Relaxed structures: UCoAl4

A uniaxial stress strained UCoAl4 along [0001]. Positive strain is tensile. The atoms and the rest of the lattice relaxed, so that the only stress is the imposed one.

UCoAl4 (P-62m), spin-polarized, relaxed in PBEsol:
{"group": "P-62m", "cell": {"a": 9.043, "c": 4.06}, "sites": [["Al", "3f", 0, 0.7425, 0], ["Al", "3g", 0, 0.169, 0.5], ["Al", "6k", 0.1835, 0.7034, 0.5], ["Co", "1a", 0, 0, 0], ["Co", "2c", "1/3", "2/3", 0], ["U", "3f", 0, 0.409, 0]]}

UCoAl4 (P-62m), spin-polarized, relaxed in r2SCAN (doubtful):
{"group": "P-62m", "cell": {"a": 9.126, "c": 4.106}, "sites": [["Al", "3f", 0, 0.7445, 0], ["Al", "3g", 0, 0.1663, 0.5], ["Al", "6k", 0.1843, 0.7037, 0.5], ["Co", "1a", 0, 0, 0], ["Co", "2c", "1/3", "2/3", 0], ["U", "3f", 0, 0.4062, 0]]}

UCoAl4 (P-62m), +1% uniaxial strain along [0001], spin-polarized, relaxed in PBEsol:
{"group": "P-62m", "cell": {"a": 9.017, "c": 4.101}, "sites": [["Al", "3f", 0, 0.7421, 0], ["Al", "3g", 0, 0.1693, 0.5], ["Al", "6k", 0.183, 0.7029, 0.5], ["Co", "1a", 0, 0, 0], ["Co", "2c", "1/3", "2/3", 0], ["U", "3f", 0, 0.4086, 0]]}

UCoAl4 (P-62m), +1% uniaxial strain along [0001], spin-polarized, relaxed in r2SCAN (doubtful):
{"group": "P-62m", "cell": {"a": 9.102, "c": 4.147}, "sites": [["Al", "3f", 0, 0.7442, 0], ["Al", "3g", 0, 0.1666, 0.5], ["Al", "6k", 0.1838, 0.7033, 0.5], ["Co", "1a", 0, 0, 0], ["Co", "2c", "1/3", "2/3", 0], ["U", "3f", 0, 0.406, 0]]}

UCoAl4 (P-62m), +2% uniaxial strain along [0001], spin-polarized, relaxed in PBEsol:
{"group": "P-62m", "cell": {"a": 8.993, "c": 4.141}, "sites": [["Al", "3f", 0, 0.7417, 0], ["Al", "3g", 0, 0.1695, 0.5], ["Al", "6k", 0.1826, 0.7025, 0.5], ["Co", "1a", 0, 0, 0], ["Co", "2c", "1/3", "2/3", 0], ["U", "3f", 0, 0.4082, 0]]}

UCoAl4 (P-62m), +2% uniaxial strain along [0001], spin-polarized, relaxed in r2SCAN (doubtful):
{"group": "P-62m", "cell": {"a": 9.081, "c": 4.188}, "sites": [["Al", "3f", 0, 0.7438, 0], ["Al", "3g", 0, 0.1668, 0.5], ["Al", "6k", 0.1834, 0.7029, 0.5], ["Co", "1a", 0, 0, 0], ["Co", "2c", "1/3", "2/3", 0], ["U", "3f", 0, 0.4058, 0]]}

UCoAl4 (P-62m), +3% uniaxial strain along [0001], spin-polarized, relaxed in PBEsol:
{"group": "P-62m", "cell": {"a": 8.971, "c": 4.182}, "sites": [["Al", "3f", 0, 0.7413, 0], ["Al", "3g", 0, 0.1697, 0.5], ["Al", "6k", 0.1821, 0.702, 0.5], ["Co", "1a", 0, 0, 0], ["Co", "2c", "1/3", "2/3", 0], ["U", "3f", 0, 0.4078, 0]]}

UCoAl4 (P-62m), +3% uniaxial strain along [0001], spin-polarized, relaxed in r2SCAN (doubtful):
{"group": "P-62m", "cell": {"a": 9.061, "c": 4.229}, "sites": [["Al", "3f", 0, 0.7435, 0], ["Al", "3g", 0, 0.1671, 0.5], ["Al", "6k", 0.1829, 0.7025, 0.5], ["Co", "1a", 0, 0, 0], ["Co", "2c", "1/3", "2/3", 0], ["U", "3f", 0, 0.4057, 0]]}

UCoAl4 (P-62m), +3% uniaxial strain along [0001], other dimensions held, spin-polarized, relaxed in PBEsol:
{"group": "P-62m", "cell": {"a": 9.043, "c": 4.182}, "sites": [["Al", "3f", 0, 0.742, 0], ["Al", "3g", 0, 0.1695, 0.5], ["Al", "6k", 0.1828, 0.7025, 0.5], ["Co", "1a", 0, 0, 0], ["Co", "2c", "1/3", "2/3", 0], ["U", "3f", 0, 0.4085, 0]]}

UCoAl4 (P-62m), +3% uniaxial strain along [0001], other dimensions held, spin-polarized, relaxed in r2SCAN (doubtful):
{"group": "P-62m", "cell": {"a": 9.126, "c": 4.229}, "sites": [["Al", "3f", 0, 0.7442, 0], ["Al", "3g", 0, 0.1667, 0.5], ["Al", "6k", 0.1836, 0.703, 0.5], ["Co", "1a", 0, 0, 0], ["Co", "2c", "1/3", "2/3", 0], ["U", "3f", 0, 0.4061, 0]]}
